Relaxed structures from a DFT study of interstitial Ru in Al2O3 (R-3c)

They can include metastable forms and reference structures, such as a clean host or a free molecule. Learned potentials proposed many of the starting structures, and made any amorphous part.

A periodic cell (Al32O48Ru, charge +2), relaxed in r2SCAN:
81
Lattice="-4.7595 -8.2436 0 -9.5189 0 0 -4.7595 -2.7479 -8.6638" pbc="T T T"
Al -9.533 -8.262 -8.433
Al -11.923 -4.114 -8.432
Al -7.136 -4.118 -8.433
Al -14.29 -8.241 -8.266
O -13.354 -9.616 -7.552
O -8.61 -9.614 -7.576
O -15.946 -8.37 -7.551
O -11.173 -8.354 -7.572
O -8.771 -6.758 -7.638
O -11.005 -5.524 -7.636
O -6.234 -5.491 -7.572
O -13.556 -4.236 -7.576
O -8.817 -4.205 -7.638
O -11.186 -2.644 -7.571
O -6.427 -2.641 -7.577
O -13.569 -6.745 -7.55
Al -7.129 -6.884 -6.751
Al -9.531 -2.722 -6.751
Al -11.931 -6.884 -6.749
Al -4.772 -2.749 -6.75
Al -9.53 -5.495 -6.592
Al -16.68 -9.615 -6.251
Al -11.908 -9.627 -6.252
Al -14.283 -5.49 -6.251
O -10.445 -6.956 -5.455
O -7.811 -5.56 -5.457
O -10.337 -3.976 -5.456
O -10.274 -9.758 -5.413
O -15.023 -9.722 -5.413
O -12.647 -8.142 -5.413
O -7.882 -8.11 -5.406
O -15.203 -6.872 -5.412
O -12.617 -5.621 -5.404
O -5.471 -4.011 -5.412
O -8.093 -2.76 -5.409
O -12.849 -2.722 -5.412
Al -9.518 -8.335 -4.578
Al -14.291 -8.245 -4.57
Al -11.996 -4.088 -4.579
Al -7.081 -4.065 -4.577
Ru -9.532 -5.496 -4.332
Al -11.98 -6.929 -4.079
Al -7.067 -6.903 -4.08
Al -9.544 -2.659 -4.082
Al -4.771 -2.75 -4.089
O -6.444 -5.373 -3.251
O -11.18 -2.885 -3.251
O -6.213 -8.27 -3.246
O -10.968 -8.234 -3.25
O -13.59 -6.984 -3.246
O -8.728 -7.012 -3.2
O -11.243 -5.437 -3.197
O -3.857 -4.123 -3.247
O -8.616 -4.039 -3.206
O -6.415 -2.852 -3.246
O -4.039 -1.272 -3.245
O -8.789 -1.236 -3.246
Al -4.778 -5.505 -2.407
Al -7.155 -1.368 -2.406
Al -2.381 -1.378 -2.406
Al -9.536 -5.506 -2.067
Al -9.532 -8.274 -1.907
Al -14.29 -8.245 -1.908
Al -11.93 -4.112 -1.908
Al -7.132 -4.112 -1.909
O -12.636 -8.355 -1.081
O -7.877 -8.351 -1.087
O -5.506 -6.759 -1.082
O -12.828 -5.504 -1.087
O -5.492 -4.249 -1.108
O -7.89 -2.641 -1.087
O -3.115 -2.626 -1.107
O -10.452 -1.381 -1.082
O -5.709 -1.379 -1.106
O -10.245 -6.794 -1.018
O -8.058 -5.471 -1.021
O -10.291 -4.238 -1.018
Al -4.772 -2.752 -0.395
Al -11.926 -6.878 -0.225
Al -7.139 -6.882 -0.226
Al -9.529 -2.734 -0.225

A periodic cell (Al32O48Ru, charge +4, atomic moments summing to 1.9 μB), relaxed in r2SCAN:
81
Lattice="-4.7595 -8.2436 0 -9.5189 0 0 -4.7595 -2.7479 -8.6638" pbc="T T T"
Al -9.526 -8.269 -8.435
Al -11.933 -4.116 -8.435
Al -7.133 -4.107 -8.435
Al -14.29 -8.244 -8.231
O -8.755 -6.762 -7.656
O -11.017 -5.539 -7.655
O -8.823 -4.19 -7.655
O -8.605 -9.613 -7.574
O -11.157 -8.34 -7.553
O -6.255 -5.483 -7.553
O -13.558 -4.241 -7.574
O -11.181 -2.666 -7.554
O -6.43 -2.636 -7.574
O -13.338 -9.604 -7.543
O -15.943 -8.389 -7.542
O -13.589 -6.74 -7.542
Al -11.955 -6.88 -6.782
Al -7.122 -6.905 -6.783
Al -9.516 -2.706 -6.784
Al -4.771 -2.75 -6.765
Al -9.532 -5.497 -6.668
Al -16.683 -9.617 -6.257
Al -11.904 -9.63 -6.257
Al -14.283 -5.486 -6.256
O -10.282 -9.77 -5.41
O -15.021 -9.747 -5.415
O -12.625 -8.129 -5.415
O -7.884 -8.087 -5.393
O -15.225 -6.861 -5.415
O -10.355 -6.888 -5.436
O -12.597 -5.63 -5.392
O -7.913 -5.518 -5.437
O -10.324 -4.087 -5.435
O -5.456 -4.013 -5.409
O -8.112 -2.775 -5.394
O -12.855 -2.708 -5.41
Al -9.514 -8.387 -4.586
Al -14.29 -8.245 -4.579
Al -12.044 -4.066 -4.588
Al -7.038 -4.036 -4.586
Ru -9.53 -5.497 -4.328
Al -12.024 -6.958 -4.071
Al -7.018 -6.927 -4.071
Al -4.771 -2.749 -4.079
Al -9.548 -2.607 -4.071
O -10.95 -8.22 -3.264
O -6.464 -5.364 -3.265
O -11.178 -2.907 -3.265
O -6.207 -8.285 -3.248
O -13.606 -6.981 -3.249
O -8.738 -6.906 -3.222
O -11.147 -5.478 -3.22
O -8.706 -4.105 -3.223
O -3.837 -4.134 -3.244
O -6.436 -2.865 -3.244
O -8.779 -1.224 -3.249
O -4.041 -1.247 -3.242
Al -4.778 -5.508 -2.402
Al -7.158 -1.365 -2.401
Al -2.378 -1.377 -2.401
Al -9.532 -5.501 -1.991
Al -9.546 -8.289 -1.875
Al -14.291 -8.245 -1.894
Al -11.94 -4.089 -1.876
Al -7.108 -4.115 -1.876
O -12.632 -8.359 -1.084
O -7.881 -8.329 -1.104
O -5.504 -6.754 -1.084
O -12.807 -5.511 -1.105
O -5.473 -4.255 -1.116
O -7.906 -2.655 -1.105
O -3.119 -2.605 -1.116
O -10.457 -1.382 -1.085
O -5.724 -1.391 -1.115
O -10.239 -6.806 -1.003
O -8.046 -5.457 -1.004
O -10.308 -4.234 -1.002
Al -4.772 -2.751 -0.428
Al -11.929 -6.888 -0.223
Al -7.129 -6.879 -0.224
Al -9.537 -2.727 -0.223

A periodic cell (Al32O48Ru), relaxed in r2SCAN:
81
Lattice="-4.7595 -8.2436 0 -9.5189 0 0 -4.7595 -2.7479 -8.6638" pbc="T T T"
Al -9.534 -8.283 -8.457
Al -11.909 -4.102 -8.406
Al -7.144 -4.145 -8.415
Al -14.29 -8.278 -8.318
O -13.371 -9.665 -7.568
O -8.608 -9.625 -7.592
O -15.937 -8.388 -7.56
O -11.2 -8.414 -7.64
O -13.575 -6.768 -7.58
O -8.759 -6.813 -7.648
O -11.025 -5.562 -7.645
O -6.201 -5.498 -7.591
O -8.821 -4.287 -7.601
O -13.55 -4.228 -7.557
O -6.421 -2.668 -7.578
O -11.172 -2.635 -7.588
Al -11.973 -6.954 -6.781
Al -7.104 -6.887 -6.756
Al -9.522 -2.779 -6.713
Al -4.763 -2.751 -6.737
Al -9.648 -5.717 -6.526
Al -11.904 -9.635 -6.253
Al -14.277 -5.491 -6.252
Al -16.648 -9.624 -6.247
O -10.606 -7.171 -5.593
O -7.593 -5.608 -5.487
O -10.361 -3.884 -5.486
O -10.256 -9.772 -5.42
O -15.018 -9.721 -5.392
O -12.708 -8.186 -5.444
O -7.863 -8.126 -5.431
O -15.142 -6.903 -5.422
O -12.617 -5.619 -5.427
O -5.445 -4.008 -5.399
O -12.833 -2.723 -5.415
O -8.058 -2.743 -5.391
Al -14.282 -8.272 -4.565
Al -9.518 -8.268 -4.622
Al -11.949 -4.092 -4.587
Al -7.085 -4.092 -4.582
Ru -9.314 -5.306 -4.442
Al -11.921 -6.906 -4.149
Al -7.05 -6.866 -4.109
Al -4.759 -2.732 -4.093
Al -9.493 -2.733 -4.001
O -10.959 -8.219 -3.259
O -13.549 -6.964 -3.262
O -8.697 -6.998 -3.254
O -11.176 -5.372 -3.286
O -4.026 -1.252 -3.259
O -6.199 -8.246 -3.245
O -6.426 -5.352 -3.222
O -3.844 -4.112 -3.249
O -11.191 -2.854 -3.233
O -6.401 -2.839 -3.241
O -8.769 -1.215 -3.232
O -8.683 -3.809 -2.746
Al -4.762 -5.495 -2.423
Al -7.13 -1.354 -2.39
Al -2.374 -1.361 -2.409
Al -9.504 -5.406 -2.151
Al -9.511 -8.23 -1.953
Al -14.266 -8.24 -1.926
Al -11.921 -4.105 -1.925
Al -7.136 -4.075 -1.858
O -7.869 -8.36 -1.09
O -12.621 -8.329 -1.085
O -10.237 -6.757 -1.073
O -5.493 -6.768 -1.098
O -12.819 -5.508 -1.111
O -5.476 -4.235 -1.095
O -3.111 -2.626 -1.1
O -10.434 -1.377 -1.087
O -5.666 -1.344 -1.104
O -8.057 -5.496 -1.008
O -10.344 -4.259 -0.965
O -7.813 -2.562 -0.978
Al -4.76 -2.726 -0.346
Al -11.904 -6.868 -0.24
Al -7.141 -6.901 -0.235
Al -9.511 -2.745 -0.244

A periodic cell (Al32O48Ru, atomic moments summing to 2 μB), relaxed in r2SCAN:
81
Lattice="-4.7595 -8.2436 0 -9.5189 0 0 -4.7595 -2.7479 -8.6638" pbc="T T T"
Al -9.531 -8.259 -8.43
Al -11.905 -4.108 -8.427
Al -7.124 -4.13 -8.429
Al -14.277 -8.246 -8.311
O -13.356 -9.629 -7.564
O -8.61 -9.612 -7.575
O -15.935 -8.357 -7.567
O -11.183 -8.379 -7.603
O -13.544 -6.756 -7.568
O -8.774 -6.758 -7.628
O -10.992 -5.527 -7.633
O -6.183 -5.501 -7.618
O -13.539 -4.226 -7.572
O -8.806 -4.218 -7.631
O -6.412 -2.651 -7.572
O -11.186 -2.609 -7.613
Al -7.107 -6.869 -6.757
Al -11.914 -6.903 -6.741
Al -9.543 -2.727 -6.747
Al -4.759 -2.749 -6.734
Al -9.538 -5.494 -6.522
Al -14.273 -5.493 -6.25
Al -16.666 -9.613 -6.249
Al -11.9 -9.63 -6.246
O -7.627 -5.568 -5.564
O -10.405 -3.87 -5.564
O -10.518 -7.045 -5.499
O -10.26 -9.755 -5.412
O -15.014 -9.696 -5.416
O -12.661 -8.164 -5.419
O -7.869 -8.116 -5.421
O -15.153 -6.892 -5.42
O -12.618 -5.62 -5.418
O -5.456 -4.005 -5.413
O -8.08 -2.758 -5.41
O -12.839 -2.723 -5.414
Al -9.509 -8.289 -4.566
Al -14.277 -8.246 -4.566
Al -11.944 -4.107 -4.58
Al -7.099 -4.098 -4.576
Ru -9.432 -5.441 -4.331
Al -11.93 -6.903 -4.093
Al -7.095 -6.887 -4.096
Al -4.759 -2.75 -4.097
Al -9.521 -2.699 -4.08
O -6.199 -8.267 -3.251
O -11.171 -2.878 -3.252
O -10.964 -8.24 -3.241
O -13.574 -6.983 -3.249
O -6.428 -5.374 -3.248
O -3.873 -4.113 -3.246
O -6.376 -2.834 -3.245
O -4.024 -1.313 -3.242
O -8.777 -1.229 -3.249
O -8.66 -7.162 -3.141
O -11.356 -5.42 -3.148
O -8.537 -3.89 -3.074
Al -4.77 -5.502 -2.417
Al -7.139 -1.368 -2.412
Al -2.371 -1.381 -2.416
Al -9.536 -5.5 -2.142
Al -9.501 -8.275 -1.914
Al -14.278 -8.244 -1.929
Al -11.931 -4.129 -1.922
Al -7.13 -4.094 -1.907
O -7.854 -8.386 -1.054
O -12.63 -8.344 -1.089
O -5.502 -6.767 -1.089
O -12.847 -5.499 -1.059
O -5.492 -4.245 -1.098
O -3.103 -2.643 -1.098
O -10.43 -1.382 -1.093
O -5.683 -1.372 -1.094
O -10.238 -6.783 -1.036
O -8.057 -5.484 -1.035
O -10.278 -4.243 -1.029
O -7.85 -2.609 -1.044
Al -4.76 -2.754 -0.352
Al -11.916 -6.87 -0.234
Al -7.137 -6.889 -0.232
Al -9.508 -2.738 -0.236

A periodic cell (Al32O48Ru, charge -2), relaxed in r2SCAN:
81
Lattice="-4.7595 -8.2436 0 -9.5189 0 0 -4.7595 -2.7479 -8.6638" pbc="T T T"
Al -11.93 -4.118 -8.453
Al -9.559 -8.253 -8.41
Al -14.334 -8.249 -8.367
Al -7.223 -4.271 -8.085
O -9.072 -4.135 -7.783
O -8.844 -6.748 -7.658
O -15.571 -5.627 -7.69
O -13.387 -9.625 -7.57
O -8.635 -9.63 -7.591
O -11.198 -8.394 -7.577
O -13.518 -6.803 -7.587
O -11.087 -5.537 -7.622
O -13.533 -4.228 -7.589
O -11.226 -2.631 -7.577
O -15.975 -8.357 -7.531
O -6.438 -2.672 -7.534
Al -11.948 -6.919 -6.73
Al -4.738 -2.759 -6.733
Al -9.57 -2.724 -6.723
Al -7.293 -6.798 -6.534
Al -9.684 -5.497 -6.484
Al -16.651 -9.648 -6.256
Al -11.903 -9.594 -6.256
Al -14.266 -5.534 -6.309
O -7.536 -4.843 -6.295
O -10.586 -6.972 -5.455
O -15.024 -9.733 -5.397
O -10.254 -9.745 -5.405
O -7.874 -8.32 -5.405
O -12.676 -8.156 -5.418
O -15.13 -6.893 -5.385
O -12.647 -5.617 -5.401
O -10.336 -3.955 -5.443
O -5.334 -4.002 -5.409
O -12.805 -2.757 -5.401
O -8.108 -2.612 -5.377
Al -6.997 -3.958 -4.793
Ru -8.501 -5.601 -4.668
Al -14.258 -8.299 -4.558
Al -9.474 -8.208 -4.592
Al -11.925 -4.13 -4.552
Al -11.915 -6.894 -4.094
Al -4.706 -2.72 -4.079
Al -6.87 -6.851 -3.982
Al -9.535 -2.765 -4.05
O -11.016 -8.27 -3.257
O -6.41 -2.883 -3.304
O -6.18 -8.284 -3.199
O -13.538 -6.995 -3.216
O -11.224 -5.396 -3.223
O -3.831 -4.105 -3.205
O -11.201 -2.854 -3.212
O -8.789 -1.255 -3.241
O -4.033 -1.277 -3.196
O -8.907 -7.021 -3.127
O -6.279 -5.435 -3.045
O -8.751 -3.973 -2.958
Al -7.151 -1.405 -2.434
Al -9.587 -5.49 -2.305
Al -4.687 -5.504 -2.34
Al -2.383 -1.367 -2.291
Al -7.162 -4.172 -1.964
Al -14.274 -8.263 -1.89
Al -9.555 -8.252 -1.908
Al -11.905 -4.106 -1.899
O -5.743 -1.398 -1.154
O -12.634 -8.351 -1.073
O -7.893 -8.353 -1.086
O -12.832 -5.497 -1.065
O -5.512 -4.231 -1.065
O -7.855 -2.633 -1.078
O -10.414 -1.391 -1.095
O -10.302 -6.785 -1.025
O -5.48 -6.803 -1.013
O -8.088 -5.526 -1.05
O -10.307 -4.291 -1.028
O -3.109 -2.645 -1.031
Al -9.515 -2.767 -0.294
Al -4.8 -2.74 -0.344
Al -11.935 -6.861 -0.198
Al -7.174 -6.922 -0.237

A periodic cell (Al32O48Ru, charge -4), relaxed in r2SCAN:
81
Lattice="-4.7595 -8.2436 0 -9.5189 0 0 -4.7595 -2.7479 -8.6638" pbc="T T T"
Al -9.546 -8.253 -8.414
Al -14.25 -8.245 -8.324
Al -11.899 -4.135 -8.328
Al -7.148 -4.29 -8.222
O -15.372 -5.608 -7.931
O -9.001 -4.117 -7.773
O -13.368 -9.633 -7.588
O -11.165 -8.406 -7.558
O -13.42 -6.85 -7.568
O -8.768 -6.805 -7.588
O -6.395 -2.691 -7.568
O -11.219 -2.587 -7.557
O -8.612 -9.581 -7.534
O -15.922 -8.376 -7.531
O -10.94 -5.562 -7.544
O -13.432 -4.116 -7.432
Al -7.041 -6.818 -6.788
Al -11.865 -6.891 -6.711
Al -9.569 -2.737 -6.739
Al -4.736 -2.723 -6.691
Al -14.185 -5.493 -6.455
O -7.429 -5.076 -6.52
Al -11.905 -9.542 -6.266
Al -9.432 -5.545 -6.309
Al -16.687 -9.569 -6.195
O -10.453 -3.925 -5.588
O -15.191 -6.781 -5.516
O -8.078 -2.6 -5.534
O -15.042 -9.662 -5.378
O -10.274 -9.746 -5.394
O -12.711 -8.13 -5.411
O -7.901 -8.089 -5.403
O -10.546 -7.04 -5.421
O -12.632 -5.617 -5.418
O -5.403 -4.004 -5.42
O -12.845 -2.679 -5.346
Al -7.158 -4.114 -5.047
Al -14.373 -8.122 -4.572
Al -11.936 -4.111 -4.589
Al -9.532 -8.279 -4.528
Al -11.925 -6.939 -4.102
Ru -9.007 -4.874 -4.125
Al -4.811 -2.809 -4.048
Al -9.497 -2.593 -4.011
Al -7.331 -6.647 -3.912
O -6.27 -8.184 -3.267
O -11.249 -2.854 -3.26
O -8.778 -1.109 -3.286
O -11.042 -8.332 -3.231
O -13.546 -6.953 -3.235
O -11.261 -5.465 -3.231
O -3.837 -4.145 -3.226
O -6.435 -2.872 -3.229
O -4.058 -1.403 -3.186
O -8.865 -7.309 -3.081
O -6.198 -5.543 -3.084
O -8.957 -3.407 -2.488
Al -2.378 -1.364 -2.372
Al -4.684 -5.501 -2.313
Al -7.316 -4.305 -2.327
Al -7.178 -1.441 -2.336
Al -9.563 -5.791 -2.184
Al -9.529 -8.42 -1.856
Al -14.271 -8.219 -1.948
Al -11.909 -4.173 -1.949
O -10.4 -1.381 -1.22
O -7.844 -8.431 -1.059
O -12.648 -8.324 -1.06
O -12.808 -5.54 -1.05
O -5.716 -1.436 -1.079
O -10.276 -6.946 -0.996
O -5.46 -6.83 -0.987
O -8.069 -5.591 -1.018
O -10.375 -4.518 -1.01
O -5.459 -4.281 -1.046
O -3.087 -2.707 -1.027
O -7.753 -2.536 -0.88
Al -9.495 -2.902 -0.769
Al -4.806 -2.789 -0.256
Al -7.133 -6.965 -0.222
Al -11.92 -6.909 -0.184

A periodic cell (Al32O48Ru, charge -3, atomic moments summing to 0.9 μB), relaxed in r2SCAN:
81
Lattice="-4.7595 -8.2436 0 -9.5189 0 0 -4.7595 -2.7479 -8.6638" pbc="T T T"
Al -14.335 -8.25 -8.376
Al -9.551 -8.254 -8.406
Al -11.92 -4.124 -8.445
Al -7.194 -4.253 -8.139
O -15.531 -5.643 -7.752
O -9.084 -4.137 -7.787
O -13.383 -9.622 -7.587
O -8.626 -9.621 -7.582
O -11.195 -8.381 -7.576
O -13.503 -6.811 -7.602
O -8.84 -6.754 -7.647
O -11.076 -5.54 -7.604
O -13.52 -4.217 -7.588
O -11.224 -2.628 -7.587
O -15.962 -8.374 -7.539
O -6.407 -2.642 -7.543
Al -11.952 -6.907 -6.726
Al -9.568 -2.725 -6.733
Al -4.725 -2.749 -6.73
Al -7.328 -6.705 -6.454
Al -9.658 -5.51 -6.456
O -7.441 -4.809 -6.409
Al -16.65 -9.617 -6.259
Al -11.898 -9.571 -6.262
Al -14.285 -5.53 -6.336
O -10.382 -3.911 -5.458
O -15.029 -9.714 -5.399
O -10.253 -9.728 -5.399
O -7.872 -8.294 -5.387
O -12.707 -8.145 -5.422
O -10.613 -6.984 -5.446
O -15.172 -6.859 -5.39
O -12.663 -5.613 -5.413
O -5.319 -3.989 -5.413
O -12.806 -2.735 -5.404
O -8.11 -2.581 -5.412
Al -7.015 -3.966 -4.889
Al -14.307 -8.258 -4.561
Al -9.472 -8.185 -4.57
Al -11.942 -4.126 -4.555
Ru -8.634 -5.425 -4.534
Al -11.93 -6.904 -4.097
Al -9.525 -2.752 -4.058
Al -4.722 -2.735 -4.081
Al -7.017 -6.832 -3.921
O -11.01 -8.276 -3.257
O -6.418 -2.888 -3.318
O -6.194 -8.278 -3.2
O -13.543 -7 -3.218
O -11.275 -5.413 -3.213
O -3.839 -4.116 -3.21
O -11.202 -2.863 -3.219
O -4.031 -1.347 -3.172
O -8.789 -1.236 -3.249
O -8.787 -7.201 -3.067
O -6.269 -5.471 -3.006
O -8.775 -3.888 -2.883
Al -7.152 -1.414 -2.44
Al -9.573 -5.536 -2.33
Al -4.682 -5.512 -2.34
Al -2.376 -1.388 -2.306
Al -7.155 -4.18 -2.002
Al -14.272 -8.263 -1.902
Al -9.531 -8.313 -1.874
Al -11.9 -4.124 -1.904
O -12.629 -8.351 -1.076
O -12.834 -5.507 -1.062
O -8.079 -5.542 -1.06
O -5.504 -4.235 -1.059
O -7.832 -2.629 -1.065
O -10.397 -1.405 -1.118
O -5.744 -1.418 -1.146
O -7.86 -8.412 -1.027
O -10.289 -6.815 -1.044
O -5.466 -6.816 -0.996
O -10.306 -4.331 -1.042
O -3.103 -2.67 -1.032
Al -9.498 -2.795 -0.333
Al -4.791 -2.753 -0.32
Al -11.921 -6.864 -0.198
Al -7.162 -6.925 -0.234

A periodic cell (Al32O48Ru, charge -1, atomic moments summing to 0.9 μB), relaxed in r2SCAN:
81
Lattice="-4.7595 -8.2436 0 -9.5189 0 0 -4.7595 -2.7479 -8.6638" pbc="T T T"
Al -14.306 -8.242 -8.361
Al -9.555 -8.245 -8.402
Al -11.926 -4.111 -8.448
Al -7.186 -4.191 -8.29
O -9.008 -4.113 -7.787
O -6.086 -5.568 -7.692
O -13.375 -9.613 -7.564
O -8.628 -9.61 -7.569
O -11.193 -8.39 -7.574
O -13.523 -6.782 -7.571
O -8.833 -6.744 -7.624
O -11.054 -5.519 -7.621
O -13.532 -4.224 -7.584
O -11.226 -2.613 -7.58
O -15.959 -8.341 -7.539
O -6.437 -2.674 -7.532
Al -11.917 -6.908 -6.725
Al -7.171 -6.81 -6.703
Al -4.748 -2.754 -6.732
Al -9.575 -2.697 -6.74
Al -9.62 -5.396 -6.513
Al -14.252 -5.518 -6.297
Al -16.678 -9.603 -6.239
Al -11.909 -9.611 -6.244
O -7.646 -5.069 -6.209
O -10.348 -3.928 -5.474
O -10.26 -9.754 -5.4
O -15.031 -9.704 -5.406
O -12.673 -8.152 -5.416
O -7.885 -8.168 -5.414
O -10.546 -6.98 -5.444
O -15.186 -6.858 -5.39
O -12.632 -5.614 -5.403
O -5.378 -4.016 -5.424
O -12.821 -2.731 -5.397
O -8.104 -2.68 -5.393
Al -7.03 -4.064 -4.763
Al -14.266 -8.268 -4.56
Al -9.511 -8.261 -4.553
Al -11.924 -4.119 -4.56
Ru -8.647 -5.639 -4.534
Al -11.908 -6.892 -4.09
Al -9.53 -2.751 -4.069
Al -4.737 -2.749 -4.079
Al -6.935 -6.867 -3.943
O -6.425 -2.896 -3.299
O -11.006 -8.271 -3.248
O -6.184 -8.289 -3.205
O -13.544 -6.998 -3.226
O -11.233 -5.401 -3.203
O -3.832 -4.112 -3.219
O -11.188 -2.861 -3.229
O -8.792 -1.258 -3.244
O -4.035 -1.297 -3.214
O -6.272 -5.412 -3.084
O -8.842 -7.096 -3.041
O -8.727 -4 -3.004
Al -7.155 -1.411 -2.435
Al -9.595 -5.508 -2.266
Al -4.687 -5.507 -2.345
Al -2.383 -1.383 -2.344
Al -7.15 -4.165 -1.956
Al -14.276 -8.264 -1.895
Al -9.55 -8.273 -1.868
Al -11.904 -4.119 -1.912
O -12.639 -8.354 -1.072
O -7.865 -8.385 -1.055
O -12.83 -5.496 -1.055
O -5.504 -4.239 -1.06
O -3.113 -2.653 -1.062
O -7.863 -2.639 -1.081
O -10.433 -1.391 -1.085
O -5.741 -1.405 -1.142
O -10.293 -6.783 -1.01
O -5.479 -6.799 -1.022
O -8.081 -5.516 -1.041
O -10.296 -4.279 -1.027
Al -9.508 -2.763 -0.281
Al -4.794 -2.748 -0.344
Al -11.936 -6.868 -0.201
Al -7.158 -6.904 -0.228

A periodic cell (Al32O48Ru, charge +1, atomic moments summing to 1 μB), relaxed in r2SCAN:
81
Lattice="-4.7595 -8.2436 0 -9.5189 0 0 -4.7595 -2.7479 -8.6638" pbc="T T T"
Al -9.54 -8.263 -8.427
Al -11.912 -4.115 -8.426
Al -7.13 -4.119 -8.436
Al -14.28 -8.24 -8.29
O -13.356 -9.617 -7.557
O -8.613 -9.619 -7.567
O -15.938 -8.37 -7.561
O -11.181 -8.36 -7.579
O -8.766 -6.762 -7.639
O -13.546 -6.749 -7.558
O -10.98 -5.515 -7.616
O -6.193 -5.495 -7.613
O -13.542 -4.232 -7.575
O -8.809 -4.201 -7.635
O -11.186 -2.637 -7.576
O -6.422 -2.642 -7.577
Al -7.102 -6.875 -6.767
Al -11.913 -6.881 -6.731
Al -4.766 -2.754 -6.741
Al -9.535 -2.725 -6.743
Al -9.474 -5.497 -6.555
Al -14.271 -5.493 -6.252
Al -16.677 -9.617 -6.245
Al -11.908 -9.626 -6.25
O -7.666 -5.566 -5.567
O -10.469 -6.982 -5.463
O -10.348 -3.934 -5.454
O -10.269 -9.754 -5.413
O -15.02 -9.714 -5.414
O -12.643 -8.148 -5.404
O -7.878 -8.114 -5.418
O -15.163 -6.893 -5.425
O -12.616 -5.617 -5.398
O -5.459 -4.005 -5.42
O -8.088 -2.759 -5.416
O -12.842 -2.726 -5.403
Al -9.515 -8.316 -4.575
Al -14.283 -8.248 -4.566
Al -7.093 -4.092 -4.602
Al -11.982 -4.101 -4.544
Ru -9.532 -5.497 -4.332
Al -11.97 -6.903 -4.055
Al -7.08 -6.892 -4.115
Al -9.546 -2.678 -4.083
Al -4.779 -2.746 -4.092
O -6.22 -8.268 -3.255
O -6.446 -5.378 -3.26
O -6.418 -2.847 -3.254
O -10.974 -8.236 -3.243
O -8.716 -7.057 -3.204
O -13.603 -6.989 -3.238
O -3.899 -4.102 -3.233
O -8.594 -4.014 -3.197
O -11.185 -2.881 -3.24
O -4.042 -1.28 -3.244
O -8.793 -1.24 -3.245
O -11.393 -5.431 -3.089
Al -4.79 -5.502 -2.406
Al -7.154 -1.37 -2.409
Al -2.385 -1.377 -2.413
Al -9.589 -5.499 -2.102
Al -9.526 -8.269 -1.916
Al -14.295 -8.241 -1.917
Al -11.96 -4.12 -1.891
Al -7.15 -4.114 -1.928
O -12.64 -8.353 -1.081
O -7.876 -8.358 -1.082
O -5.52 -6.763 -1.083
O -5.516 -4.245 -1.1
O -7.881 -2.635 -1.08
O -3.124 -2.626 -1.097
O -10.449 -1.376 -1.09
O -5.706 -1.377 -1.102
O -10.254 -6.796 -1.021
O -12.869 -5.499 -1.044
O -8.081 -5.48 -1.042
O -10.296 -4.232 -1.018
Al -4.782 -2.754 -0.37
Al -11.932 -6.876 -0.222
Al -7.15 -6.88 -0.232
Al -9.522 -2.732 -0.232

A periodic cell (Al32O48Ru, charge +3, atomic moments summing to 1 μB), relaxed in r2SCAN:
81
Lattice="-4.7595 -8.2436 0 -9.5189 0 0 -4.7595 -2.7479 -8.6638" pbc="T T T"
Al -9.53 -8.264 -8.433
Al -11.927 -4.117 -8.435
Al -7.131 -4.111 -8.435
Al -14.292 -8.245 -8.246
O -8.817 -4.192 -7.653
O -8.609 -9.613 -7.574
O -11.165 -8.344 -7.559
O -8.76 -6.759 -7.647
O -11.005 -5.529 -7.642
O -6.242 -5.489 -7.565
O -13.556 -4.239 -7.576
O -11.185 -2.657 -7.561
O -6.428 -2.636 -7.575
O -13.347 -9.611 -7.545
O -15.946 -8.382 -7.546
O -13.578 -6.744 -7.548
Al -11.943 -6.878 -6.766
Al -7.123 -6.896 -6.764
Al -9.524 -2.719 -6.765
Al -4.771 -2.75 -6.758
Al -9.517 -5.487 -6.634
Al -16.682 -9.619 -6.253
Al -11.908 -9.628 -6.253
Al -14.282 -5.488 -6.255
O -7.845 -5.548 -5.455
O -10.278 -9.759 -5.412
O -15.022 -9.739 -5.413
O -12.628 -8.131 -5.409
O -7.885 -8.104 -5.402
O -15.206 -6.872 -5.416
O -10.396 -6.897 -5.438
O -12.609 -5.626 -5.398
O -10.341 -4.039 -5.444
O -5.462 -4.011 -5.412
O -8.104 -2.768 -5.402
O -12.854 -2.717 -5.409
Al -9.516 -8.359 -4.579
Al -14.287 -8.247 -4.574
Al -12.026 -4.078 -4.573
Al -7.061 -4.054 -4.592
Ru -9.53 -5.497 -4.329
Al -12.001 -6.94 -4.066
Al -7.036 -6.916 -4.085
Al -4.775 -2.747 -4.084
Al -9.546 -2.635 -4.079
O -10.958 -8.227 -3.256
O -6.453 -5.368 -3.26
O -11.177 -2.891 -3.256
O -6.208 -8.277 -3.249
O -13.6 -6.983 -3.246
O -8.722 -6.955 -3.213
O -11.216 -5.447 -3.202
O -8.666 -4.097 -3.221
O -3.855 -4.123 -3.242
O -6.433 -2.863 -3.249
O -4.04 -1.256 -3.244
O -8.784 -1.235 -3.246
Al -4.78 -5.506 -2.403
Al -7.154 -1.367 -2.405
Al -2.379 -1.375 -2.405
Al -9.545 -5.51 -2.025
Al -9.537 -8.276 -1.892
Al -14.291 -8.245 -1.9
Al -11.938 -4.099 -1.894
Al -7.12 -4.117 -1.892
O -12.634 -8.359 -1.083
O -7.877 -8.338 -1.097
O -5.506 -6.756 -1.082
O -12.82 -5.506 -1.094
O -5.484 -4.251 -1.11
O -7.898 -2.651 -1.099
O -3.116 -2.613 -1.113
O -10.453 -1.382 -1.084
O -5.715 -1.384 -1.113
O -10.245 -6.803 -1.005
O -8.057 -5.466 -1.016
O -10.302 -4.236 -1.012
Al -4.77 -2.749 -0.414
Al -11.931 -6.883 -0.223
Al -7.135 -6.879 -0.223
Al -9.533 -2.732 -0.225
